Crystal record: PbPd2O3 (Cmmm)

The starting structure is that of SrCu2O3 (Cmmm), with Sr replaced by Pb and Cu replaced by Pd.

Structure relaxed by r2SCAN in the program VASP. Also run on that structure: SCAN (VASP). Relaxed separately: PBEsol (VASP) and the machine-learned potential MACE-MPA-0.

Computing times, on virtual CPUs of a shared Intel Xeon server
Method | k-points | One run
r2SCAN (VASP) | 10×10×11 | not given
r2SCAN (GPAW) | 10×10×11 | 24 min on 8 CPUs
PBEsol (VASP) | 10×10×11 | not given
SCAN (VASP) | 10×10×11 | not given
MACE-MPA-0 | n/a | under 1 s on 1 CPU
One run is the wall time to compute the 6-atom cell from scratch, at fixed geometry with those k-points, plus any analysis of its bands, orbitals and charges, which differs between methods.

A machine-learned potential finds that this structure, once disturbed, distorts and gains at least 96 meV per atom. The density of states is a broadened average over interpolated bands, and can be 20% or more from the value at the Fermi level itself.

The crystal is orthorhombic (Cmmm). Its primitive cell in POSCAR format:
PbPd2O3
1.0
2.0291 -6.2002 0
2.0291 6.2002 0
0 0 3.5229
O Pd Pb
3 2 1
Direct
0.1731 0.8269 0
0.8269 0.1731 0
0.5 0.5 0
0.6631 0.3369 0
0.3369 0.6631 0
0 0 0.5

Property | r2SCAN | PBEsol | MACE-MPA-0 | SCAN
Formation energy (eV/atom) | −0.598 | −0.503 | n/a | n/a
Volume per atom (Å³) | 14.77 | 14.56 | 15.25 | n/a
Density of states at E_F (states/eV per atom) | 0.53 | 0.58 | n/a | 0.47

It has no band gap in r2SCAN, and the states at the Fermi level are mainly Pd d and O p.

At 0 K, MACE-MPA-0 finds it unstable, with imaginary vibration at the zone centre (down to 225i cm⁻¹).